Relaxed structures: CuO

Shear strain was applied to CuO between [001] and [100]. The strain is the decrease of the right angle between them, in hundredths of a radian. Only the atoms relaxed in the strained cells.

CuO (P42/mmc), relaxed in SG4 (VASP):
{"group": "P4_2/mmc", "cell": {"a": 2.899, "c": 5.109}, "sites": [["Cu", "2c", 0, 0.5, 0], ["O", "2e", 0, 0, 0.25]]}

CuO (P42/mmc), +1.5% shear strain between [001] and [100], relaxed in r2SCAN (VASP):
{"group": "P2/m", "cell": {"a": 2.899, "b": 2.899, "c": 5.135, "beta": 90.86}, "sites": [["Cu", "1b", 0, 0.5, 0], ["Cu", "1g", 0.5, 0, 0.5], ["O", "2m", 0.0061, 0, 0.7501]]}

CuO (P42/mmc), +1.5% shear strain between [001] and [100], relaxed in PBEsol (VASP):
{"group": "P2/m", "cell": {"a": 2.897, "b": 2.897, "c": 5.103, "beta": 90.86}, "sites": [["Cu", "1b", 0, 0.5, 0], ["Cu", "1g", 0.5, 0, 0.5], ["O", "2m", 0.006, 0, 0.7501]]}

CuO (P42/mmc), +1.5% shear strain between [001] and [100], relaxed in SG4 (VASP):
{"group": "P2/m", "cell": {"a": 2.899, "b": 2.899, "c": 5.11, "beta": 90.86}, "sites": [["Cu", "1b", 0, 0.5, 0], ["Cu", "1g", 0.5, 0, 0.5], ["O", "2m", 0.006, 0, 0.7501]]}

CuO (P42/mmc), +3% shear strain between [001] and [100], relaxed in r2SCAN (VASP):
{"group": "P2/m", "cell": {"a": 2.899, "b": 2.899, "c": 5.136, "beta": 91.72}, "sites": [["Cu", "1b", 0, 0.5, 0], ["Cu", "1g", 0.5, 0, 0.5], ["O", "2m", 0.0121, 0, 0.7502]]}

CuO (P42/mmc), +3% shear strain between [001] and [100], relaxed in PBEsol (VASP):
{"group": "P2/m", "cell": {"a": 2.898, "b": 2.897, "c": 5.103, "beta": 91.72}, "sites": [["Cu", "1b", 0, 0.5, 0], ["Cu", "1g", 0.5, 0, 0.5], ["O", "2m", 0.0117, 0, 0.7502]]}

CuO (P42/mmc), +3% shear strain between [001] and [100], relaxed in SG4 (VASP):
{"group": "P2/m", "cell": {"a": 2.899, "b": 2.899, "c": 5.111, "beta": 91.72}, "sites": [["Cu", "1b", 0, 0.5, 0], ["Cu", "1g", 0.5, 0, 0.5], ["O", "2m", 0.0119, 0, 0.7502]]}

CuO (P42/mmc), +4.5% shear strain between [001] and [100], relaxed in r2SCAN (VASP):
{"group": "P2/m", "cell": {"a": 2.899, "b": 2.899, "c": 5.137, "beta": 92.58}, "sites": [["Cu", "1b", 0, 0.5, 0], ["Cu", "1g", 0.5, 0, 0.5], ["O", "2m", 0.0179, 0, 0.7505]]}

CuO (P42/mmc), +4.5% shear strain between [001] and [100], relaxed in PBEsol (VASP):
{"group": "P2/m", "cell": {"a": 2.898, "b": 2.897, "c": 5.104, "beta": 92.58}, "sites": [["Cu", "1b", 0, 0.5, 0], ["Cu", "1g", 0.5, 0, 0.5], ["O", "2m", 0.0174, 0, 0.7505]]}

CuO (P42/mmc), +4.5% shear strain between [001] and [100], relaxed in SG4 (VASP):
{"group": "P2/m", "cell": {"a": 2.899, "b": 2.899, "c": 5.111, "beta": 92.58}, "sites": [["Cu", "1b", 0, 0.5, 0], ["Cu", "1g", 0.5, 0, 0.5], ["O", "2m", 0.0178, 0, 0.7505]]}
